Relaxed structures: Co3Ni2Cu2

In Co3Ni2Cu2, every Ni atom was replaced by Ru or Pt. Each began in the structure of Co3Ni2Cu2, and the atoms and the lattice relaxed within its symmetry.

Co3Ni2Cu2 (C2/m), spin-polarized, relaxed in r2SCAN:
{"group": "C2/m", "cell": {"a": 10.581, "b": 2.5, "c": 6.162, "beta": 110.41}, "sites": [["Co", "2a", 0, 0, 0], ["Co", "4i", 0.2156, 0.5, 0.1353], ["Cu", "4i", 0.1423, 0, 0.4295], ["Ni", "4i", 0.0726, 0.5, 0.718]]}

Co3Ru2Cu2 (C2/m), spin-polarized, relaxed in r2SCAN (doubtful):
{"group": "C2/m", "cell": {"a": 11.035, "b": 2.574, "c": 6.346, "beta": 111.02}, "sites": [["Co", "2a", 0, 0, 0], ["Co", "4i", 0.2119, 0.5, 0.1357], ["Cu", "4i", 0.1482, 0, 0.4226], ["Ru", "4i", 0.0737, 0.5, 0.7177]]}

Co3Ru2Cu2 (C2/m), held on the lattice of Co3Ni2Cu2, spin-polarized, relaxed in PBEsol:
{"group": "C2/m", "cell": {"a": 10.676, "b": 2.47, "c": 6.079, "beta": 111.62}, "sites": [["Co", "2a", 0, 0, 0], ["Co", "4i", 0.2148, 0.5, 0.1346], ["Cu", "4i", 0.1482, 0, 0.4173], ["Ru", "4i", 0.0748, 0.5, 0.7169]]}

Co3Ru2Cu2 (C2/m), held on the lattice of Co3Ni2Cu2, spin-polarized, relaxed in r2SCAN (doubtful):
{"group": "C2/m", "cell": {"a": 10.575, "b": 2.5, "c": 6.163, "beta": 110.36}, "sites": [["Co", "2a", 0, 0, 0], ["Co", "4i", 0.211, 0.5, 0.1333], ["Cu", "4i", 0.1492, 0, 0.4196], ["Ru", "4i", 0.0742, 0.5, 0.7158]]}
